Relaxed structures: MoAl2

In MoAl2, every Mo atom was replaced by V or Nb. Each began in the structure of MoAl2, and the atoms and the lattice relaxed within its symmetry.

VAl2 (I4/mmm), spin-polarized, not the ground state, unstable to distortion according to a learned potential, relaxed in PBEsol (Quantum ESPRESSO):
{"group": "I4/mmm", "cell": {"a": 3.036, "c": 9.434}, "sites": [["Al", "4e", 0, 0, 0.3407], ["V", "2a", 0, 0, 0]]}
